Relaxed structures: Co2NiAg3

Biaxial strain was applied to Co2NiAg3 in the (0001) plane. Positive strain is tensile. Indices refer to the conventional cell of the ordered crystal (P3m1). The atoms and the rest of the lattice relaxed, so that the only stress is the imposed one.

Co2NiAg3 (P3m1), -1% biaxial strain in the (0001) plane, spin-polarized, relaxed in PBEsol (VASP):
{"group": "P3m1", "cell": {"a": 2.659, "c": 13.263}, "sites": [["Ag", "1b", "1/3", "2/3", 0.0889], ["Ag", "1b", "1/3", "2/3", 0.4252], ["Ag", "1c", "2/3", "1/3", 0.9009], ["Co", "1c", "2/3", "1/3", 0.2569], ["Co", "1c", "2/3", "1/3", 0.5953], ["Ni", "1b", "1/3", "2/3", 0.7328]]}

Co2NiAg3 (P3m1), +1% biaxial strain in the (0001) plane, spin-polarized, relaxed in PBEsol (VASP):
{"group": "P3m1", "cell": {"a": 2.713, "c": 13.07}, "sites": [["Ag", "1b", "1/3", "2/3", 0.0889], ["Ag", "1b", "1/3", "2/3", 0.4253], ["Ag", "1c", "2/3", "1/3", 0.9008], ["Co", "1c", "2/3", "1/3", 0.2569], ["Co", "1c", "2/3", "1/3", 0.5955], ["Ni", "1b", "1/3", "2/3", 0.7327]]}

Co2NiAg3 (P3m1), +2% biaxial strain in the (0001) plane, spin-polarized, relaxed in PBEsol (VASP):
{"group": "P3m1", "cell": {"a": 2.74, "c": 12.969}, "sites": [["Ag", "1b", "1/3", "2/3", 0.0888], ["Ag", "1b", "1/3", "2/3", 0.4254], ["Ag", "1c", "2/3", "1/3", 0.9006], ["Co", "1c", "2/3", "1/3", 0.2569], ["Co", "1c", "2/3", "1/3", 0.5957], ["Ni", "1b", "1/3", "2/3", 0.7326]]}

Co2NiAg3 (P3m1), +2% biaxial strain in the (0001) plane, other dimensions held, spin-polarized, relaxed in PBEsol (VASP):
{"group": "P3m1", "cell": {"a": 2.74, "c": 13.166}, "sites": [["Ag", "1b", "1/3", "2/3", 0.0891], ["Ag", "1b", "1/3", "2/3", 0.4255], ["Ag", "1c", "2/3", "1/3", 0.9003], ["Co", "1c", "2/3", "1/3", 0.257], ["Co", "1c", "2/3", "1/3", 0.596], ["Ni", "1b", "1/3", "2/3", 0.7321]]}
